Relaxed structures from a DFT study of Pb on C's site in C (Fd-3m)

They can include metastable forms and reference structures, such as a clean host or a free molecule. Learned potentials proposed many of the starting structures, and made any amorphous part.

A periodic cell (C279Pb), relaxed in r2SCAN:
280
Lattice="0 -7.1195 10.6792 -7.1195 -10.6792 0 10.6792 0 -7.1195" pbc="T T T"
Pb 4.005 -10.236 -6.673
C 9.278 -1.402 -6.706
C 4.892 -7.545 -5.786
C 6.678 -5.778 -5.785
C 8.45 -4.009 -5.784
C 8.436 -0.445 -5.786
C 2.893 -9.123 -5.564
C 5.784 -6.667 -4.894
C 7.564 -4.894 -4.893
C 5.78 -3.115 -4.894
C 9.344 -3.12 -4.893
C 7.559 -1.337 -4.894
C 2.158 -10.203 -4.828
C 3.972 -8.386 -4.829
C 3.114 -11.123 -3.986
C 1.283 -9.343 -3.953
C 4.891 -9.343 -3.988
C 6.672 -7.564 -4.006
C 3.112 -7.512 -3.954
C 4.893 -5.775 -4
C 6.675 -4.001 -4.005
C 4.893 -2.225 -4.004
C 8.455 -2.224 -4.005
C 6.67 -0.445 -4
C 2.223 -12.015 -3.109
C 0.418 -10.23 -3.086
C 4.003 -10.231 -3.104
C 5.782 -8.451 -3.111
C 2.212 -8.442 -3.092
C 0.444 -6.67 -3.112
C 7.562 -6.675 -3.117
C 3.998 -6.645 -3.089
C 2.225 -4.889 -3.109
C 5.785 -4.889 -3.115
C 4.005 -3.113 -3.112
C 7.566 -3.114 -3.116
C 5.785 -1.337 -3.114
C 3.114 -12.909 -2.22
C -2.218 -11.124 -2.228
C 1.328 -11.123 -2.217
C 4.897 -11.122 -2.221
C -0.458 -9.342 -2.208
C 3.108 -9.339 -2.216
C 1.329 -7.557 -2.212
C 4.887 -7.557 -2.223
C -0.443 -5.782 -2.224
C 3.115 -5.769 -2.208
C 6.671 -5.783 -2.228
C 1.336 -4.007 -2.226
C 4.896 -4.001 -2.221
C 8.455 -4.004 -2.228
C 3.116 -2.224 -2.222
C 6.678 -2.224 -2.225
C 2.223 -13.795 -1.335
C 0.445 -12.015 -1.33
C 4.004 -12.008 -1.34
C -1.338 -10.233 -1.327
C 2.22 -10.232 -1.33
C 5.784 -10.232 -1.334
C 0.44 -8.45 -1.326
C 4 -8.451 -1.332
C 7.559 -8.455 -1.341
C -3.093 -8.443 -1.343
C -1.328 -6.668 -1.334
C 2.222 -6.668 -1.326
C 5.776 -6.674 -1.342
C 0.448 -4.896 -1.334
C 4.005 -4.888 -1.326
C 7.565 -4.895 -1.34
C 2.228 -3.118 -1.332
C 5.79 -3.115 -1.335
C 4.012 -1.336 -1.334
C 3.115 -14.681 -0.451
C 4.894 -12.89 -0.46
C 6.658 -7.564 -0.461
C 8.449 -5.786 -0.455
C 1.334 -12.905 -0.443
C -3.985 -11.123 -0.442
C -0.444 -11.124 -0.441
C 3.112 -11.121 -0.446
C -2.219 -9.34 -0.442
C 1.332 -9.342 -0.441
C 4.889 -9.344 -0.447
C -0.444 -7.56 -0.44
C 3.112 -7.562 -0.441
C -3.955 -7.512 -0.445
C -2.21 -5.77 -0.445
C 1.335 -5.783 -0.439
C 4.894 -5.785 -0.444
C -0.443 -4.008 -0.447
C 3.122 -4.007 -0.437
C 6.678 -4.008 -0.446
C 1.336 -2.241 -0.442
C 4.904 -2.23 -0.443
C 0.447 -13.797 0.445
C 4.008 -13.767 0.417
C -1.329 -12.017 0.447
C 2.223 -12.01 0.444
C 5.784 -12.008 0.439
C -3.103 -10.234 0.449
C 0.445 -10.232 0.447
C 4 -10.233 0.443
C 2.223 -8.453 0.447
C 5.776 -8.457 0.438
C -4.829 -8.387 0.414
C -1.331 -8.45 0.449
C 0.446 -6.673 0.45
C 4.004 -6.676 0.446
C 7.539 -6.682 0.415
C -3.088 -6.646 0.442
C -1.328 -4.89 0.446
C 5.791 -4.904 0.445
C 9.344 -4.896 0.438
C 0.448 -3.125 0.447
C 2.228 -4.898 0.45
C 4.035 -3.14 0.452
C 2.293 -1.4 0.478
C 1.336 -14.686 1.334
C -3.952 -12.954 1.338
C -0.441 -12.906 1.336
C 3.113 -12.897 1.328
C -2.214 -11.127 1.34
C 1.334 -11.121 1.334
C 4.89 -11.123 1.331
C -3.987 -9.344 1.335
C -0.443 -9.342 1.337
C 3.113 -9.344 1.335
C 6.661 -9.35 1.328
C -2.218 -7.557 1.337
C 1.336 -7.564 1.337
C 4.891 -7.567 1.333
C 8.404 -7.567 1.282
C -0.442 -5.783 1.338
C 3.117 -5.788 1.338
C 6.673 -5.792 1.328
C 10.235 -5.787 1.315
C 1.34 -4.013 1.342
C 4.91 -4.021 1.335
C -0.443 -2.243 1.335
C -5.564 -11.344 1.556
C 4.036 -15.508 2.157
C -1.329 -13.8 2.225
C 2.223 -13.789 2.222
C -3.092 -12.024 2.236
C 0.446 -12.011 2.224
C 4.001 -12.011 2.22
C -1.33 -10.232 2.228
C 2.224 -10.233 2.224
C 5.776 -10.239 2.221
C -3.109 -8.452 2.227
C 0.447 -8.454 2.226
C 4.003 -8.456 2.224
C 7.541 -8.468 2.212
C -1.331 -6.673 2.227
C 2.226 -6.677 2.226
C 5.782 -6.68 2.222
C 9.279 -6.708 2.157
C 0.448 -4.899 2.229
C 4.011 -4.904 2.228
C 7.561 -4.897 2.222
C 2.238 -3.138 2.238
C -6.643 -12.081 2.292
C -4.829 -10.264 2.291
C 1.318 -16.467 3.113
C -0.447 -14.682 3.114
C 3.114 -14.666 3.114
C -2.214 -12.908 3.119
C 1.329 -12.897 3.113
C 4.891 -12.899 3.11
C -0.443 -11.122 3.115
C 3.113 -11.122 3.113
C 6.658 -11.137 3.113
C 8.403 -9.396 3.113
C -2.218 -9.343 3.12
C 1.336 -9.344 3.114
C 4.89 -9.347 3.112
C -0.442 -7.563 3.116
C 3.115 -7.566 3.114
C 6.666 -7.571 3.109
C -2.226 -5.786 3.115
C 1.338 -5.789 3.118
C 4.896 -5.79 3.114
C -0.444 -4.013 3.121
C 3.122 -4.018 3.12
C -5.783 -12.956 3.166
C -3.954 -11.124 3.165
C -1.336 -15.575 4.002
C 2.158 -15.508 4.034
C -3.11 -13.797 4.006
C 0.42 -13.77 4.006
C 4.001 -13.783 4.004
C -4.883 -12.024 4.026
C -1.336 -12.008 4.009
C 2.222 -12.009 4.003
C 5.776 -12.018 4.003
C 7.536 -10.262 4
C -3.09 -10.236 4.03
C 0.446 -10.233 4.003
C 4.003 -10.235 4.003
C -1.331 -8.453 4.004
C 2.226 -8.456 4.003
C 5.78 -8.459 4.002
C 0.447 -6.677 4.005
C 4.007 -6.679 4.004
C 7.554 -6.677 4.001
C -1.335 -4.899 4.005
C 2.229 -4.904 4.009
C 0.449 -3.143 4.032
C -0.448 -16.462 4.893
C -2.223 -14.685 4.892
C 1.285 -14.634 4.894
C -3.998 -12.908 4.902
C -0.457 -12.893 4.891
C 3.11 -12.893 4.897
C -2.214 -11.121 4.907
C 1.334 -11.122 4.892
C 4.891 -11.124 4.895
C 6.666 -9.351 4.894
C -4.003 -9.343 4.897
C -0.443 -9.345 4.893
C 3.116 -9.345 4.892
C -2.227 -7.566 4.891
C 1.337 -7.566 4.893
C 4.896 -7.567 4.892
C -0.445 -5.788 4.894
C 3.119 -5.79 4.893
C 1.337 -4.021 4.908
C -3.108 -15.575 5.778
C 0.424 -15.563 5.794
C -4.89 -13.795 5.784
C -1.34 -13.791 5.785
C 2.214 -13.771 5.794
C -3.111 -12.015 5.79
C 0.441 -12.015 5.779
C 4.002 -12.008 5.787
C -1.329 -10.238 5.785
C 2.226 -10.234 5.781
C 0.447 -8.457 5.78
C 4.006 -8.457 5.781
C -1.337 -6.677 5.779
C 2.229 -6.679 5.781
C 5.79 -6.675 5.778
C 0.447 -4.903 5.788
C -2.21 -16.464 6.66
C -3.998 -14.682 6.665
C -0.453 -14.677 6.678
C -2.226 -12.905 6.675
C 1.331 -12.893 6.679
C -4.006 -11.122 6.672
C -0.442 -11.136 6.663
C 3.113 -11.12 6.677
C -2.229 -9.348 6.663
C 1.336 -9.35 6.667
C -0.448 -7.57 6.664
C 3.122 -7.566 6.668
C 1.34 -5.788 6.669
C -3.086 -17.351 7.537
C -4.883 -15.566 7.543
C 0.444 -10.259 7.54
C -1.345 -8.466 7.541
C -1.334 -15.57 7.565
C -3.113 -13.793 7.563
C -1.335 -12.019 7.561
C -3.118 -10.236 7.56
C 2.228 -8.457 7.559
C 0.446 -6.678 7.553
C -3.953 -16.464 8.404
C -5.785 -14.634 8.402
C -4.003 -12.895 8.448
C -2.229 -11.132 8.448
C -0.445 -9.394 8.404
C 1.336 -7.565 8.436
C -2.216 -14.678 8.453
C -4.827 -17.323 9.279
C -4.886 -13.773 9.332
C -3.115 -12.014 9.34
C -1.344 -10.255 9.333
C 0.416 -8.521 9.279
C -5.564 -16.243 10.014
C -0.665 -7.786 10.014

A periodic cell (C279Pb, charge +2), relaxed in r2SCAN:
280
Lattice="0 -7.1195 10.6792 -7.1195 -10.6792 0 10.6792 0 -7.1195" pbc="T T T"
Pb 3.977 -10.235 -6.678
C 9.27 -1.403 -6.706
C 4.892 -7.546 -5.782
C 6.678 -5.779 -5.784
C 8.45 -4.009 -5.786
C 8.434 -0.444 -5.786
C 2.899 -9.123 -5.552
C 5.784 -6.668 -4.891
C 7.563 -4.894 -4.892
C 5.779 -3.116 -4.894
C 9.341 -3.119 -4.894
C 7.555 -1.337 -4.894
C 2.147 -10.202 -4.822
C 3.97 -8.382 -4.821
C 3.111 -11.116 -3.984
C 4.892 -9.342 -3.982
C 6.674 -7.563 -4.005
C 4.894 -5.774 -3.999
C 6.676 -4.001 -4.005
C 4.894 -2.225 -4.004
C 8.455 -2.223 -4.006
C 6.67 -0.445 -4
C 1.281 -9.341 -3.949
C 3.112 -7.51 -3.948
C 2.219 -12.013 -3.109
C 0.415 -10.231 -3.085
C 4 -10.23 -3.102
C 5.782 -8.451 -3.109
C 2.21 -8.441 -3.088
C 0.442 -6.67 -3.111
C 7.562 -6.674 -3.116
C 3.998 -6.643 -3.086
C 2.224 -4.889 -3.109
C 5.784 -4.889 -3.114
C 4.004 -3.113 -3.113
C 7.564 -3.113 -3.116
C 5.784 -1.338 -3.115
C 3.115 -12.907 -2.221
C -2.215 -11.125 -2.228
C 1.329 -11.123 -2.215
C 4.897 -11.124 -2.217
C -0.456 -9.342 -2.208
C 3.109 -9.339 -2.213
C 1.33 -7.556 -2.21
C 4.889 -7.557 -2.22
C -0.441 -5.782 -2.224
C 3.116 -5.768 -2.207
C 6.672 -5.783 -2.228
C 1.337 -4.007 -2.227
C 4.897 -4.001 -2.222
C 8.456 -4.004 -2.228
C 3.117 -2.223 -2.224
C 6.679 -2.225 -2.225
C 2.221 -13.795 -1.336
C 0.444 -12.015 -1.33
C 4.001 -12.012 -1.336
C -1.338 -10.233 -1.327
C 2.219 -10.232 -1.329
C 5.781 -10.233 -1.332
C 0.439 -8.45 -1.325
C 3.998 -8.451 -1.33
C 7.557 -8.455 -1.34
C -3.093 -8.443 -1.344
C -1.329 -6.669 -1.334
C 2.221 -6.667 -1.324
C 5.775 -6.673 -1.34
C 0.446 -4.895 -1.334
C 4.004 -4.887 -1.326
C 7.563 -4.894 -1.341
C 2.227 -3.117 -1.334
C 5.79 -3.115 -1.336
C 4.013 -1.337 -1.337
C 3.116 -14.683 -0.45
C 4.898 -12.897 -0.452
C 6.658 -7.564 -0.46
C -3.949 -7.513 -0.45
C 8.449 -5.787 -0.456
C 1.337 -12.906 -0.443
C -3.974 -11.123 -0.445
C -0.441 -11.124 -0.44
C 3.113 -11.124 -0.443
C -2.214 -9.34 -0.442
C 1.334 -9.342 -0.439
C 4.889 -9.344 -0.445
C -0.441 -7.56 -0.439
C 3.113 -7.562 -0.44
C -2.21 -5.771 -0.446
C 1.336 -5.782 -0.439
C 4.894 -5.784 -0.444
C -0.444 -4.008 -0.448
C 3.122 -4.006 -0.439
C 6.679 -4.008 -0.446
C 1.334 -2.241 -0.446
C 4.908 -2.23 -0.444
C 0.446 -13.797 0.445
C 4.001 -13.779 0.428
C -1.329 -12.017 0.447
C 2.222 -12.013 0.445
C 5.782 -12.011 0.442
C -3.101 -10.234 0.449
C 0.445 -10.233 0.448
C 3.999 -10.235 0.445
C -1.331 -8.45 0.45
C 2.222 -8.454 0.448
C 5.773 -8.458 0.439
C -4.834 -8.396 0.423
C -3.091 -6.651 0.446
C 4.002 -6.675 0.446
C 7.535 -6.681 0.414
C -1.331 -4.891 0.446
C 2.227 -4.895 0.449
C 5.788 -4.901 0.443
C 9.34 -4.897 0.437
C 0.445 -3.123 0.444
C 4.03 -3.135 0.447
C 0.445 -6.672 0.45
C 2.285 -1.388 0.467
C 1.337 -14.688 1.335
C -3.947 -12.953 1.345
C -0.438 -12.907 1.337
C 3.114 -12.901 1.332
C -2.208 -11.127 1.341
C 1.337 -11.123 1.336
C 4.89 -11.125 1.332
C 6.66 -9.351 1.327
C -3.975 -9.343 1.338
C -0.439 -9.342 1.338
C 3.114 -9.344 1.336
C -2.214 -7.557 1.338
C 1.337 -7.563 1.337
C 4.891 -7.567 1.333
C 8.402 -7.57 1.28
C -0.442 -5.782 1.337
C 3.117 -5.787 1.337
C 6.671 -5.791 1.328
C 10.232 -5.793 1.314
C 1.339 -4.011 1.339
C 4.91 -4.019 1.337
C -0.447 -2.24 1.328
C -5.537 -11.335 1.555
C 4.016 -15.535 2.181
C -1.331 -13.8 2.224
C 2.22 -13.791 2.223
C -3.091 -12.024 2.236
C 0.446 -12.012 2.224
C 4 -12.014 2.223
C -1.329 -10.233 2.228
C 2.223 -10.234 2.225
C 5.774 -10.24 2.221
C -3.107 -8.451 2.229
C 0.446 -8.454 2.227
C 4.001 -8.456 2.224
C 7.536 -8.468 2.211
C -1.331 -6.673 2.228
C 2.225 -6.676 2.226
C 5.779 -6.679 2.221
C 9.269 -6.708 2.151
C 0.446 -4.897 2.228
C 4.008 -4.902 2.226
C 7.557 -4.897 2.221
C 2.235 -3.133 2.232
C -6.664 -12.053 2.267
C -4.834 -10.256 2.287
C 1.316 -16.469 3.113
C -0.446 -14.683 3.115
C 3.112 -14.67 3.122
C -2.208 -12.91 3.121
C 1.332 -12.899 3.116
C 4.892 -12.901 3.113
C -0.44 -11.123 3.116
C 3.114 -11.123 3.114
C 6.659 -11.137 3.113
C 8.402 -9.394 3.109
C -2.213 -9.342 3.121
C 1.337 -9.344 3.114
C 4.891 -9.348 3.112
C -0.44 -7.563 3.116
C 3.115 -7.566 3.114
C 6.665 -7.571 3.109
C -2.225 -5.785 3.115
C 1.338 -5.786 3.116
C 4.896 -5.79 3.114
C -0.444 -4.009 3.118
C 3.124 -4.016 3.121
C -5.768 -12.942 3.154
C -3.947 -11.131 3.168
C -1.338 -15.575 4.002
C 2.153 -15.509 4.032
C -3.113 -13.797 4.006
C 0.419 -13.772 4.005
C 4 -13.785 4.008
C -4.886 -12.02 4.025
C -1.336 -12.01 4.009
C 2.222 -12.011 4.004
C 5.775 -12.019 4.005
C 7.534 -10.261 4.002
C -3.093 -10.233 4.027
C 0.446 -10.234 4.004
C 4.002 -10.236 4.004
C -1.331 -8.453 4.005
C 2.225 -8.455 4.003
C 5.777 -8.459 4.002
C 0.446 -6.675 4.004
C 4.004 -6.678 4.003
C 7.55 -6.677 4.001
C -1.337 -4.897 4.005
C 2.227 -4.9 4.007
C 0.442 -3.131 4.021
C -0.449 -16.462 4.894
C -2.22 -14.685 4.893
C 1.287 -14.637 4.9
C -3.995 -12.909 4.904
C -0.453 -12.896 4.893
C 3.111 -12.894 4.899
C -2.212 -11.124 4.906
C 1.336 -11.123 4.893
C 4.892 -11.124 4.895
C 6.666 -9.35 4.894
C -4.003 -9.343 4.899
C -0.441 -9.345 4.892
C 3.116 -9.345 4.891
C -2.226 -7.565 4.89
C 1.338 -7.565 4.891
C 4.896 -7.567 4.892
C -0.444 -5.786 4.892
C 3.119 -5.788 4.893
C 1.341 -4.014 4.901
C -3.112 -15.575 5.778
C 0.42 -15.563 5.795
C -4.894 -13.795 5.784
C -1.342 -13.791 5.785
C 2.213 -13.771 5.796
C -3.114 -12.015 5.789
C 0.44 -12.016 5.779
C 4.002 -12.009 5.788
C -1.332 -10.239 5.783
C 2.225 -10.234 5.781
C 0.446 -8.457 5.778
C 4.004 -8.457 5.78
C -1.339 -6.677 5.778
C 2.227 -6.678 5.78
C 5.786 -6.675 5.779
C 0.443 -4.899 5.784
C -2.209 -16.463 6.661
C -3.995 -14.682 6.665
C -0.451 -14.677 6.68
C -2.223 -12.905 6.675
C 1.332 -12.894 6.68
C -4.005 -11.124 6.673
C -0.441 -11.137 6.662
C 3.115 -11.12 6.677
C -2.229 -9.349 6.662
C 1.337 -9.35 6.665
C -0.448 -7.569 6.661
C 3.123 -7.566 6.666
C 1.34 -5.786 6.665
C -3.089 -17.354 7.539
C -4.885 -15.57 7.544
C 0.443 -10.261 7.537
C -1.348 -8.466 7.538
C 0.443 -6.679 7.55
C -1.336 -15.57 7.565
C -3.116 -13.793 7.563
C -1.337 -12.02 7.56
C -3.121 -10.237 7.56
C 2.227 -8.457 7.556
C -3.945 -16.459 8.401
C -5.77 -14.649 8.415
C -4 -12.897 8.448
C -2.229 -11.132 8.447
C -0.446 -9.397 8.399
C 1.336 -7.566 8.431
C -2.211 -14.676 8.451
C -4.83 -17.33 9.281
C -4.888 -13.778 9.338
C -3.118 -12.015 9.341
C -1.347 -10.256 9.332
C 0.413 -8.525 9.27
C -5.535 -16.253 10.018
C -0.659 -7.788 10.005

A periodic cell (C279Pb, charge +1, atomic moments summing to 0.8 μB), relaxed in r2SCAN:
280
Lattice="0 -7.1195 10.6792 -7.1195 -10.6792 0 10.6792 0 -7.1195" pbc="T T T"
Pb 3.985 -10.232 -6.676
C 9.272 -1.403 -6.708
C 4.892 -7.545 -5.782
C 6.677 -5.778 -5.784
C 8.45 -4.008 -5.785
C 8.435 -0.444 -5.786
C 2.9 -9.125 -5.556
C 5.785 -6.667 -4.891
C 7.564 -4.894 -4.892
C 5.779 -3.115 -4.894
C 9.343 -3.118 -4.894
C 7.557 -1.336 -4.895
C 2.152 -10.202 -4.825
C 3.972 -8.383 -4.822
C 3.111 -11.116 -3.986
C 1.282 -9.341 -3.951
C 4.891 -9.341 -3.983
C 6.673 -7.563 -4.005
C 4.894 -5.773 -3.998
C 6.675 -4 -4.005
C 4.893 -2.225 -4.004
C 8.455 -2.222 -4.007
C 6.67 -0.445 -4
C 3.111 -7.509 -3.948
C 2.222 -12.013 -3.109
C 0.417 -10.23 -3.086
C 4.002 -10.231 -3.102
C 5.783 -8.45 -3.109
C 2.211 -8.441 -3.088
C 0.443 -6.67 -3.111
C 7.563 -6.674 -3.116
C 4 -6.643 -3.086
C 2.225 -4.889 -3.109
C 5.785 -4.888 -3.114
C 4.005 -3.113 -3.113
C 7.566 -3.113 -3.117
C 5.786 -1.337 -3.115
C 3.114 -12.907 -2.221
C -2.216 -11.124 -2.228
C 1.329 -11.123 -2.216
C 4.896 -11.124 -2.218
C -0.457 -9.343 -2.208
C 3.109 -9.339 -2.215
C 1.329 -7.556 -2.21
C 4.889 -7.557 -2.219
C -0.442 -5.782 -2.224
C 3.115 -5.768 -2.207
C 6.671 -5.783 -2.228
C 1.336 -4.007 -2.228
C 4.896 -4 -2.222
C 8.455 -4.003 -2.229
C 3.116 -2.223 -2.224
C 6.679 -2.224 -2.226
C 2.223 -13.795 -1.335
C 0.445 -12.015 -1.33
C 4.003 -12.011 -1.337
C -1.337 -10.233 -1.327
C 2.221 -10.232 -1.33
C 5.783 -10.232 -1.333
C 0.441 -8.451 -1.325
C 3.999 -8.451 -1.331
C 7.558 -8.454 -1.34
C -3.091 -8.443 -1.344
C -1.328 -6.669 -1.334
C 2.222 -6.667 -1.325
C 5.777 -6.673 -1.34
C 0.447 -4.895 -1.334
C 4.006 -4.887 -1.327
C 7.564 -4.894 -1.342
C 2.227 -3.117 -1.335
C 5.792 -3.115 -1.336
C 4.014 -1.337 -1.336
C 3.115 -14.683 -0.45
C 4.895 -12.896 -0.454
C 6.658 -7.564 -0.46
C 8.448 -5.786 -0.456
C 1.336 -12.906 -0.442
C -3.977 -11.123 -0.445
C -0.443 -11.125 -0.441
C 3.112 -11.123 -0.444
C -2.215 -9.34 -0.442
C 1.333 -9.342 -0.44
C 4.888 -9.344 -0.446
C -0.443 -7.561 -0.44
C 3.112 -7.561 -0.441
C -3.951 -7.514 -0.448
C -2.211 -5.772 -0.446
C 1.335 -5.782 -0.439
C 4.894 -5.784 -0.444
C -0.445 -4.009 -0.448
C 3.12 -4.006 -0.44
C 6.679 -4.008 -0.446
C 1.334 -2.241 -0.446
C 4.907 -2.23 -0.445
C 0.448 -13.797 0.446
C 4.004 -13.777 0.426
C -1.327 -12.017 0.448
C 2.223 -12.013 0.445
C 5.783 -12.01 0.441
C -3.099 -10.234 0.448
C 0.446 -10.233 0.448
C 4 -10.234 0.445
C -1.33 -8.451 0.45
C 2.224 -8.453 0.448
C 5.774 -8.457 0.438
C -4.829 -8.392 0.423
C 0.446 -6.672 0.449
C 4.003 -6.675 0.446
C 7.537 -6.679 0.415
C -3.089 -6.649 0.446
C -1.33 -4.891 0.445
C 2.227 -4.896 0.449
C 5.789 -4.9 0.444
C 9.342 -4.897 0.438
C 0.446 -3.124 0.444
C 4.031 -3.136 0.447
C 2.289 -1.391 0.467
C 1.337 -14.688 1.335
C -3.95 -12.952 1.342
C -0.439 -12.907 1.337
C 3.113 -12.901 1.331
C -2.211 -11.127 1.34
C 1.335 -11.123 1.335
C 4.889 -11.125 1.332
C 6.66 -9.351 1.326
C -3.977 -9.343 1.336
C -0.441 -9.343 1.338
C 3.112 -9.344 1.335
C -2.215 -7.557 1.338
C 1.336 -7.564 1.337
C 4.891 -7.567 1.332
C 8.401 -7.57 1.28
C -0.442 -5.782 1.337
C 3.117 -5.787 1.337
C 6.67 -5.79 1.328
C 10.232 -5.792 1.315
C 1.339 -4.01 1.339
C 4.908 -4.018 1.335
C -0.447 -2.24 1.328
C -5.54 -11.339 1.557
C 4.024 -15.528 2.174
C -1.329 -13.8 2.224
C 2.222 -13.792 2.224
C -3.089 -12.023 2.236
C 0.446 -12.012 2.224
C 4.001 -12.013 2.223
C -1.329 -10.233 2.228
C 2.224 -10.234 2.225
C 5.775 -10.24 2.221
C -3.107 -8.45 2.229
C 0.447 -8.453 2.226
C 4.002 -8.456 2.223
C 7.538 -8.468 2.21
C -1.33 -6.672 2.228
C 2.226 -6.676 2.226
C 5.78 -6.679 2.221
C 9.273 -6.709 2.153
C 0.447 -4.896 2.228
C 4.01 -4.902 2.226
C 7.56 -4.898 2.222
C 2.237 -3.135 2.234
C -6.657 -12.06 2.274
C -4.83 -10.254 2.287
C 1.317 -16.468 3.114
C -0.447 -14.683 3.114
C 3.114 -14.669 3.121
C -2.211 -12.91 3.12
C 1.331 -12.898 3.115
C 4.892 -12.9 3.113
C -0.441 -11.123 3.116
C 3.113 -11.123 3.114
C 6.658 -11.138 3.113
C 8.4 -9.396 3.109
C -2.215 -9.342 3.121
C 1.336 -9.344 3.114
C 4.89 -9.347 3.112
C -0.442 -7.563 3.116
C 3.115 -7.566 3.114
C 6.665 -7.57 3.109
C -2.226 -5.785 3.115
C 1.337 -5.787 3.116
C 4.896 -5.789 3.114
C -0.445 -4.01 3.118
C 3.123 -4.016 3.12
C -5.774 -12.944 3.156
C -3.951 -11.128 3.166
C -1.337 -15.575 4.002
C 2.157 -15.51 4.034
C -3.111 -13.796 4.006
C 0.42 -13.772 4.006
C 4.002 -13.784 4.007
C -4.884 -12.02 4.025
C -1.335 -12.01 4.008
C 2.223 -12.011 4.004
C 5.776 -12.018 4.005
C 7.535 -10.261 4.001
C -3.091 -10.233 4.028
C 0.447 -10.233 4.004
C 4.003 -10.235 4.003
C -1.331 -8.452 4.005
C 2.225 -8.455 4.003
C 5.779 -8.458 4.001
C 0.446 -6.675 4.004
C 4.005 -6.678 4.003
C 7.552 -6.676 4.002
C -1.336 -4.898 4.004
C 2.228 -4.901 4.007
C 0.445 -3.134 4.023
C -0.449 -16.462 4.894
C -2.222 -14.685 4.892
C 1.286 -14.636 4.898
C -3.998 -12.908 4.903
C -0.455 -12.895 4.893
C 3.111 -12.894 4.899
C -2.214 -11.124 4.905
C 1.335 -11.123 4.892
C 4.891 -11.124 4.895
C 6.665 -9.35 4.894
C -4.003 -9.343 4.898
C -0.442 -9.345 4.892
C 3.116 -9.345 4.891
C -2.227 -7.565 4.89
C 1.336 -7.566 4.892
C 4.895 -7.566 4.891
C -0.445 -5.787 4.893
C 3.118 -5.788 4.893
C 1.338 -4.015 4.902
C -3.11 -15.575 5.778
C 0.422 -15.563 5.795
C -4.893 -13.795 5.784
C -1.341 -13.791 5.785
C 2.214 -13.77 5.797
C -3.113 -12.015 5.789
C 0.441 -12.015 5.779
C 4.002 -12.009 5.788
C -1.331 -10.239 5.783
C 2.227 -10.234 5.78
C 0.446 -8.457 5.779
C 4.006 -8.456 5.78
C -1.338 -6.677 5.778
C 2.228 -6.678 5.78
C 5.788 -6.675 5.778
C 0.445 -4.9 5.785
C -2.211 -16.464 6.661
C -3.997 -14.682 6.665
C -0.453 -14.677 6.679
C -2.225 -12.905 6.674
C 1.33 -12.893 6.68
C -4.006 -11.123 6.673
C -0.444 -11.137 6.661
C 3.114 -11.119 6.677
C -2.231 -9.35 6.662
C 1.336 -9.35 6.665
C -0.448 -7.569 6.662
C 3.121 -7.566 6.666
C 1.339 -5.786 6.667
C -3.088 -17.354 7.538
C -4.883 -15.569 7.544
C 0.444 -10.261 7.536
C -1.347 -8.467 7.537
C -1.334 -15.571 7.565
C -3.114 -13.793 7.563
C -1.336 -12.02 7.56
C -3.12 -10.237 7.559
C 2.228 -8.457 7.557
C 0.444 -6.678 7.551
C -3.948 -16.461 8.402
C -5.776 -14.645 8.413
C -4.002 -12.897 8.448
C -2.231 -11.134 8.446
C -0.448 -9.398 8.398
C 1.335 -7.565 8.432
C -2.213 -14.677 8.451
C -4.826 -17.33 9.28
C -4.886 -13.776 9.336
C -3.117 -12.015 9.341
C -1.346 -10.258 9.331
C 0.415 -8.525 9.269
C -5.539 -16.25 10.018
C -0.663 -7.791 10.006
